Relaxed structures: HfN

Films of HfN with (001) faces were cut to different thicknesses. Each has the bulk's composition, and bare surfaces. The in-plane lattice was held at the bulk's, and all atoms relaxed.

The (001) surface of HfN (Fm-3m), 6.7 Å film, relaxed in PBEsol (GPAW):
6
Lattice="3.1869 0 0 0 3.1869 0 0 0 17.4904" pbc="T T F"
N 0 0 6.396
Hf 1.593 1.593 6.616
Hf 0 0 8.745
N 1.593 1.593 8.745
Hf 1.593 1.593 10.874
N 0 0 11.095

The (001) surface of HfN (Fm-3m), 11.2 Å film, relaxed in PBEsol (GPAW):
10
Lattice="3.1869 0 0 0 3.1869 0 0 0 21.9808" pbc="T T F"
N 0 0 6.393
Hf 1.593 1.593 6.591
Hf 0 0 8.726
N 1.593 1.593 8.75
N 0 0 10.99
Hf 1.593 1.593 10.99
N 1.593 1.593 13.231
Hf 0 0 13.254
Hf 1.593 1.593 15.39
N 0 0 15.587

The (001) surface of HfN (Fm-3m), 13.5 Å film, relaxed in PBEsol (GPAW):
12
Lattice="3.1869 0 0 0 3.1869 0 0 0 24.226" pbc="T T F"
N 0 0 6.401
Hf 1.593 1.593 6.595
N 1.593 1.593 8.713
Hf 0 0 8.755
Hf 1.593 1.593 10.949
N 0 0 11.034
N 1.593 1.593 13.192
Hf 0 0 13.277
N 0 0 15.513
Hf 1.593 1.593 15.471
Hf 0 0 17.631
N 1.593 1.593 17.824
